Relaxed structures: LaGa2

Films of LaGa2 with (10-11) faces were cut to different thicknesses. Each has the bulk's composition, and bare surfaces. The in-plane lattice was held at the bulk's, and all atoms relaxed.

LaGa2 (P6/mmm), relaxed in PBE (GPAW):
{"group": "P6/mmm", "cell": {"a": 4.347, "c": 4.454}, "sites": [["Ga", "2d", "1/3", "2/3", 0.5], ["La", "1a", 0, 0, 0]]}

The (10-11) surface of LaGa2 (P6/mmm), 5.7 Å film, relaxed in PBE (GPAW):
6
Lattice="4.347 0 0 -2.1735 5.8317 0 0 0 16.8284" pbc="T T F"
La 2.174 1.719 6.726
Ga 0 3.955 7.214
Ga 2.174 5.429 7.489
Ga 0 1.815 9.339
Ga 2.174 3.289 9.615
La 0 5.524 10.102
